Relaxed structures: ZnSiP2

The amount of Pt in ZnSiP2 was varied, by putting it in place of one Zn atom in cells of 32 and 16 atoms. In each cell the atoms and the lattice relaxed.

ZnSiP2 (I-42d), relaxed in OFR2 (VASP):
{"group": "I-42d", "cell": {"a": 5.357, "c": 10.443}, "sites": [["P", "8d", 0.2348, 0.75, 0.625], ["Si", "4b", 0, 0, 0.5], ["Zn", "4a", 0, 0, 0]]}

Pt substituting for Zn in ZnSiP2 (I-42d), 12.5% Pt, relaxed in PBEsol (GPAW):
{"group": "I-4", "cell": {"a": 7.56, "c": 20.967}, "sites": [["P", "8g", 0.0028, 0.2548, 0.4386], ["P", "8g", 0.0074, 0.7573, 0.6874], ["P", "8g", 0.0074, 0.7565, 0.1874], ["P", "8g", 0.0086, 0.2561, 0.9373], ["Pt", "2b", 0, 0, 0.5], ["Si", "4e", 0, 0, 0.25], ["Si", "4f", 0, 0.5, 0.501], ["Si", "8g", 0.247, 0.2495, 0.3756], ["Zn", "2a", 0, 0, 0], ["Zn", "2c", 0, 0.5, 0.25], ["Zn", "2d", 0, 0.5, 0.75], ["Zn", "8g", 0.2481, 0.7498, 0.8748]]}

Pt substituting for Zn in ZnSiP2 (I-42d), 12.5% Pt, relaxed in r2SCAN (VASP):
{"group": "I-4", "cell": {"a": 7.578, "c": 20.972}, "sites": [["P", "8g", 0.0049, 0.2561, 0.4387], ["P", "8g", 0.0087, 0.7579, 0.1874], ["P", "8g", 0.0087, 0.7588, 0.6874], ["P", "8g", 0.0098, 0.2577, 0.9373], ["Pt", "2b", 0, 0, 0.5], ["Si", "4e", 0, 0, 0.25], ["Si", "4f", 0, 0.5, 0.501], ["Si", "8g", 0.2476, 0.2494, 0.3755], ["Zn", "2a", 0, 0, 0], ["Zn", "2c", 0, 0.5, 0.25], ["Zn", "2d", 0, 0.5, 0.75], ["Zn", "8g", 0.2487, 0.7497, 0.8749]]}

Pt substituting for Zn in ZnSiP2 (I-42d), 25% Pt, spin-polarized, relaxed in PBEsol (GPAW):
16
Lattice="-2.6892 2.6957 5.1895 2.6892 -2.6957 5.1895 5.3474 5.3605 0" pbc="T T T"
Pt -0.008 2.688 2.636
Si 2.666 5.368 2.622
P 1.353 1.268 3.849
P 4.028 4.085 3.895
Si 0.033 -0.002 5.191
Si 5.33 -0.013 5.191
Zn -2.678 2.695 5.187
Zn 2.663 2.681 5.187
P -1.26 1.338 6.465
P 4.048 1.328 6.538
P 1.244 4.038 6.465
P 6.662 4.017 6.538
Si -0.008 2.688 7.76
Zn 2.666 5.368 7.766
P 1.32 1.413 9.038
P 3.993 3.956 9.085

Pt substituting for Zn in ZnSiP2 (I-42d), 25% Pt, spin-polarized, relaxed in OFR2 (VASP):
16
Lattice="-2.7076 2.7138 5.1188 2.7076 -2.7138 5.1188 5.3849 5.3975 0" pbc="T T T"
Pt -0.008 2.706 2.611
Si 2.685 5.405 2.599
P 1.363 1.252 3.776
P 4.051 4.108 3.85
Zn 2.724 -2.688 5.117
Si 0.026 -0.008 5.119
Si 5.374 -0.007 5.119
Zn 2.676 2.673 5.117
P -1.265 1.351 6.367
P 1.25 4.062 6.367
P 4.096 1.338 6.47
P 6.689 4.044 6.47
Si -0.008 2.706 7.641
Zn 2.685 5.405 7.653
P 1.33 1.447 8.895
P 4.026 3.988 8.969

Pt substituting for Zn in ZnSiP2 (I-42d), 25% Pt, spin-polarized, relaxed in r2SCAN (VASP):
16
Lattice="-2.7132 2.7207 5.1224 2.7132 -2.7207 5.1224 5.3946 5.4096 0" pbc="T T T"
Pt -0.008 2.713 2.616
Si 2.689 5.418 2.598
P 1.367 1.25 3.778
P 4.065 4.135 3.851
Zn 2.721 -2.707 5.115
Si 0.029 -0.003 5.125
Si 5.382 -0.013 5.125
Zn 2.69 2.691 5.115
P -1.257 1.355 6.372
P 1.241 4.07 6.372
P 4.11 1.338 6.477
P 6.695 4.056 6.477
Si -0.008 2.713 7.649
Zn 2.689 5.418 7.659
P 1.33 1.455 8.9
P 4.027 3.98 8.973
